Computed properties of Ru3AlSi2 (P-3m1)

This crystal was derived from RuAl (Pm-3m) by replacing 66.7% of the Al by Si in an ordered pattern.

How was it computed?
We optimised the atoms and lattice with plane-wave PBEsol in VASP, keeping the symmetry. For comparison we relaxed it with the machine-learned potential PET-OMAD-S.

Computing times, on virtual CPUs of a shared server
Method | k-points | One run
PBEsol (VASP) | 11×11×8 | 88 s on 1 CPU
PET-OMAD-S | n/a | under 1 s on 1 CPU
One run is the wall time to compute the 6-atom cell from scratch, at fixed geometry with those k-points, plus any analysis of its bands, orbitals and charges, which differs between methods.

In a related crystal, the Drude plasma energy (mean over directions) still moved with a finer grid through the Fermi surface. The plasma energy is the unscreened one, from the bands' slopes on the Fermi surface, which was sampled on a fine grid of its own, and not on the k-mesh. It is not the plasmon's energy, which is shifted by transitions between bands. Among metals that have been measured, Drude fits to optical data mostly come within 10% of such values for simple and noble metals. They are up to about 40% lower for transition metals and their compounds, and lower still for strongly correlated ones. The mean over directions is a root mean square. The product ρλ of resistivity and mean free path follows from the Fermi surface alone, which was sampled on a fine grid of its own, and not on the k-mesh. It assumes one mean free path λ for all electrons, and gives neither ρ nor λ by itself. The smaller it is, the less resistivity a thin film's or wire's surfaces add. As a guide to real films it is rough: among metals that have been measured, fits to resistivity against thickness match it for some, and are larger for most, at times tenfold. The mean over directions is a harmonic one.

What does the calculation predict?
Property | PBEsol | PET-OMAD-S
Formation energy (eV/atom) | −0.752 | −0.763
Volume per atom (Å³) | 12.47 | 12.46
Drude plasma energy (mean over directions), in eV | 5.87 | n/a
Resistivity times mean free path, ρλ (mean over directions), in 10⁻¹⁶ Ω m² | 12.4 | n/a

It has no band gap in PBEsol, and the states at the Fermi level are mainly Ru d.

What is known of its stability?
At 0 K, PBEsol finds no imaginary vibration at the zone centre. Its PBEsol energy of mixing from RuAl and RuSi in the Pm-3m structure is −63 meV/atom.

Where are the atoms?
The crystal is trigonal (P-3m1). Its primitive cell in fractional coordinates:
a, b, c = 4.129, 4.129, 5.069 Å; α, β, γ = 90°, 90°, 60°
Si 0 0 0.0113
Si 0.6667 0.6667 0.6553
Al 0.3333 0.3333 0.3333
Ru 0.3333 0.3333 0.8333
Ru 0.6667 0.6667 0.1548
Ru 0 0 0.5119